Ba4SrPbN2Bi2 (Cmmm)

Ba4SrPbN2Bi2 was built from Ba2SrNBi (P4/mmm) by replacing 50% of the Sr by Ca in an ordered pattern, then replacing Ca by Pb.

r2SCAN: meta-GGA DFT (VASP), gave the structure
HSE06: hybrid DFT (VASP), relaxed for itself
PBEsol: plane-wave DFT (VASP), relaxed for itself
SevenNet-0: machine-learned potential, relaxed for itself

Computing times, on virtual CPUs of a shared Intel Xeon server
Method | k-points | One run
r2SCAN (VASP) | 4×4×5 | 5 min on 4 CPUs
PBEsol (VASP) | 4×4×5 | 3.6 min on 2 CPUs
LAK (VASP) | 4×4×5 | 11 min on 2 CPUs
HSE12 (VASP) | 2×2×3 | 2.8 min on 16 CPUs
HSE06 (VASP) | 2×2×3 | 4.5 min on 16 CPUs
SevenNet-0 | n/a | under 1 s on 1 CPU
One run is the wall time to compute the 10-atom cell from scratch, at fixed geometry with those k-points, plus any analysis of its bands, orbitals and charges, which differs between methods. Semilocal runs correct the energies, forces and stresses of HSE06 (VASP) for a coarse k-mesh, and a single run's time leaves them out.

A machine-learned potential finds that this structure, once disturbed, distorts and gains at least 31 meV per atom. Relaxed with PBEsol (GPAW) in place of PBEsol (VASP), this cell has a mean distance from the Ca site to its 2 nearest neighbours of 2.65 Å in place of 2.69 Å, so its geometry is uncertain. Spin-orbit coupling is left out of the properties listed below, though the crystal holds Bi and Pb. The HSE06 k-mesh is coarse, which can put its gap about 0.1 eV off.

The crystal is orthorhombic, Cmmm (No. 65), with a = 10.514 Å, b = 11.076 Å, c = 5.487 Å. Its sites are N 4g (0.2574, 0, 0); Pb 2a (0, 0, 0); Sr 2b (0, 1/2, 0); Ba 4e (1/4, 1/4, 0), 4h (0.2330, 0, 1/2); Bi 4j (0, 0.2559, 1/2).

At 0 K, PBEsol finds it unstable, with imaginary vibration at the zone centre (down to 150i cm⁻¹).

Property | r2SCAN | HSE06 | PBEsol | SevenNet-0
Band gap (eV) | 0.18 | 0.49 | 0.00 | n/a
Formation energy (eV/atom) | −0.801 | −0.665 | −0.688 | −0.678
Volume per atom (Å³) | 31.95 | 31.82 | 30.71 | 33.45
Bulk modulus (GPa) | 43 | n/a | 43 | 37
Shear modulus (GPa) | 26 | n/a | 23 | 16
Debye temperature from elasticity (K) | 205 | n/a | 193 | 164
Highest TO phonon at Γ (cm⁻¹) | n/a | n/a | 309 | 327